Crystal record: SrMgGa2 (R3m)

SrMgGa2 was derived from SrMgZn2 (R3m) by replacing Zn by Ga.

Method
Our DFT code relaxed the cell in r2SCAN, with our DFT code's soft PAW datasets, plane waves to 500 eV, Gaussian smearing of 0.1 eV. A copy was also relaxed with PBEsol (our DFT code).

Computing times, on virtual CPUs of a shared Intel Xeon server
Method | k-points | One run
r2SCAN (our DFT code) | 10×10×10 | 1.8 min on 1 CPU
PBEsol (our DFT code) | 10×10×10 | 70 s on 1 CPU
r2SCAN+D3(BJ) (our DFT code) | 10×10×10 | 72 s on 1 CPU
HSE06 (our DFT code) | 8×8×8 | 1.7 min on 4 CPUs
HSEsol (our DFT code) | 8×8×8 | 1.7 min on 4 CPUs
One run is the wall time to compute the 4-atom cell from scratch, at fixed geometry with those k-points, plus any analysis of its bands, orbitals and charges, which differs between methods.

The plasma energy is the unscreened one, from the bands' slopes on the Fermi surface, which was sampled on a fine grid of its own, and not on the k-mesh. It is not the plasmon's energy, which is shifted by transitions between bands. Among metals that have been measured, Drude fits to optical data mostly come within 10% of such values for simple and noble metals. They are up to about 40% lower for transition metals and their compounds, and lower still for strongly correlated ones. The mean over directions is a root mean square. The product ρλ of resistivity and mean free path follows from the Fermi surface alone, which was sampled on a fine grid of its own, and not on the k-mesh. It assumes one mean free path λ for all electrons, and gives neither ρ nor λ by itself. The smaller it is, the less resistivity a thin film's or wire's surfaces add. As a guide to real films it is rough: among metals that have been measured, fits to resistivity against thickness match it for some, and are larger for most, at times tenfold. The mean over directions is a harmonic one, and can be far from the value in any one direction: here the values in the basal plane and along c differ by a factor of up to 1.8.

Structure
The crystal is trigonal (R3m). Its primitive cell in POSCAR format:
SrMgGa2
1.0
4.3783 0 0
-2.1892 -3.7918 0
0 2.5278 -6.2898
Mg Ga Sr
1 2 1
Direct
0.2023 0.4046 0.607
0.4424 0.8848 0.3271
0.8054 0.6108 0.4162
0.0032 0.0064 0.0096

Properties
Formation energy (eV/atom): r2SCAN gives −0.282, PBEsol gives −0.251
Volume per atom (Å³): r2SCAN gives 26.11, PBEsol gives 25.42
Drude plasma energy (mean over directions), in eV: r2SCAN gives 3.62, PBEsol gives 3.64
Resistivity times mean free path, ρλ (mean over directions), in 10⁻¹⁶ Ω m²: r2SCAN gives 21.6, PBEsol gives 19.9

It has no band gap in r2SCAN. It has none in HSE06 or HSEsol either.

Stability
At 0 K, PBEsol finds an imaginary vibration in a supercell of 256 atoms, which may only come from too few k-points, though PBEsol in the program VASP finds no imaginary vibration at the zone centre.